Relaxed structures: LaRuPbSi

A uniaxial stress strained LaRuPbSi along [010]. Positive strain is tensile. Indices refer to the conventional cell of the ordered crystal (P21/m). The atoms and the rest of the lattice relaxed, so that the only stress is the imposed one.

LaRuPbSi (P21/m), -1% uniaxial strain along [010], relaxed in r2SCAN:
{"group": "P2_1/m", "cell": {"a": 4.571, "b": 4.372, "c": 9.12, "beta": 101.05}, "sites": [["La", "2e", 0.1512, 0.75, 0.2347], ["Pb", "2e", 0.3784, 0.75, 0.8916], ["Ru", "2e", 0.3699, 0.75, 0.5902], ["Si", "2e", 0.1742, 0.25, 0.5008]]}

LaRuPbSi (P21/m), -1% uniaxial strain along [010], relaxed in PBEsol:
{"group": "P2_1/m", "cell": {"a": 4.535, "b": 4.334, "c": 9.033, "beta": 100.9}, "sites": [["La", "2e", 0.1557, 0.75, 0.2351], ["Pb", "2e", 0.3686, 0.75, 0.8921], ["Ru", "2e", 0.3715, 0.75, 0.5914], ["Si", "2e", 0.1725, 0.25, 0.5011]]}

LaRuPbSi (P21/m), -1% uniaxial strain along [010], relaxed in HSE06:
{"group": "P2_1/m", "cell": {"a": 4.542, "b": 4.368, "c": 9.068, "beta": 101.4}, "sites": [["La", "2e", 0.1494, 0.75, 0.2352], ["Pb", "2e", 0.3849, 0.75, 0.8915], ["Ru", "2e", 0.3706, 0.75, 0.5901], ["Si", "2e", 0.176, 0.25, 0.5011]]}

LaRuPbSi (P21/m), +1% uniaxial strain along [010], relaxed in r2SCAN:
{"group": "P2_1/m", "cell": {"a": 4.543, "b": 4.46, "c": 9.088, "beta": 101.66}, "sites": [["La", "2e", 0.1521, 0.75, 0.2348], ["Pb", "2e", 0.3817, 0.75, 0.8918], ["Ru", "2e", 0.3709, 0.75, 0.5898], ["Si", "2e", 0.176, 0.25, 0.5024]]}

LaRuPbSi (P21/m), +1% uniaxial strain along [010], relaxed in PBEsol:
{"group": "P2_1/m", "cell": {"a": 4.504, "b": 4.421, "c": 9.004, "beta": 101.52}, "sites": [["La", "2e", 0.1569, 0.75, 0.2354], ["Pb", "2e", 0.3717, 0.75, 0.8922], ["Ru", "2e", 0.3723, 0.75, 0.591], ["Si", "2e", 0.1745, 0.25, 0.5029]]}

LaRuPbSi (P21/m), +1% uniaxial strain along [010], relaxed in HSE06:
{"group": "P2_1/m", "cell": {"a": 4.515, "b": 4.457, "c": 9.035, "beta": 101.93}, "sites": [["La", "2e", 0.1509, 0.75, 0.2353], ["Pb", "2e", 0.3869, 0.75, 0.8919], ["Ru", "2e", 0.3717, 0.75, 0.5898], ["Si", "2e", 0.1778, 0.25, 0.5029]]}

LaRuPbSi (P21/m), +2% uniaxial strain along [010], relaxed in r2SCAN:
{"group": "P2_1/m", "cell": {"a": 4.53, "b": 4.504, "c": 9.073, "beta": 101.89}, "sites": [["La", "2e", 0.1526, 0.75, 0.2348], ["Pb", "2e", 0.383, 0.75, 0.8918], ["Ru", "2e", 0.371, 0.75, 0.5896], ["Si", "2e", 0.177, 0.25, 0.5031]]}

LaRuPbSi (P21/m), +2% uniaxial strain along [010], relaxed in PBEsol:
{"group": "P2_1/m", "cell": {"a": 4.492, "b": 4.465, "c": 8.99, "beta": 101.84}, "sites": [["La", "2e", 0.1563, 0.75, 0.2351], ["Pb", "2e", 0.3742, 0.75, 0.8922], ["Ru", "2e", 0.3726, 0.75, 0.5906], ["Si", "2e", 0.1754, 0.25, 0.5037]]}

LaRuPbSi (P21/m), +2% uniaxial strain along [010], relaxed in HSE06:
{"group": "P2_1/m", "cell": {"a": 4.504, "b": 4.501, "c": 9.019, "beta": 102.13}, "sites": [["La", "2e", 0.1514, 0.75, 0.2352], ["Pb", "2e", 0.3878, 0.75, 0.892], ["Ru", "2e", 0.3718, 0.75, 0.5895], ["Si", "2e", 0.1785, 0.25, 0.5034]]}

LaRuPbSi (P21/m), +2% uniaxial strain along [010], other dimensions held, relaxed in r2SCAN:
{"group": "P2_1/m", "cell": {"a": 4.557, "b": 4.504, "c": 9.104, "beta": 101.37}, "sites": [["La", "2e", 0.1535, 0.75, 0.2357], ["Pb", "2e", 0.3818, 0.75, 0.8915], ["Ru", "2e", 0.3689, 0.75, 0.5891], ["Si", "2e", 0.1773, 0.25, 0.5024]]}

LaRuPbSi (P21/m), +2% uniaxial strain along [010], other dimensions held, relaxed in PBEsol:
{"group": "P2_1/m", "cell": {"a": 4.519, "b": 4.465, "c": 9.018, "beta": 101.21}, "sites": [["La", "2e", 0.1578, 0.75, 0.2362], ["Pb", "2e", 0.3724, 0.75, 0.8918], ["Ru", "2e", 0.3701, 0.75, 0.5901], ["Si", "2e", 0.1758, 0.25, 0.503]]}

LaRuPbSi (P21/m), +2% uniaxial strain along [010], other dimensions held, relaxed in HSE06:
{"group": "P2_1/m", "cell": {"a": 4.527, "b": 4.501, "c": 9.051, "beta": 101.66}, "sites": [["La", "2e", 0.1527, 0.75, 0.2363], ["Pb", "2e", 0.3864, 0.75, 0.8917], ["Ru", "2e", 0.37, 0.75, 0.5891], ["Si", "2e", 0.1789, 0.25, 0.5029]]}
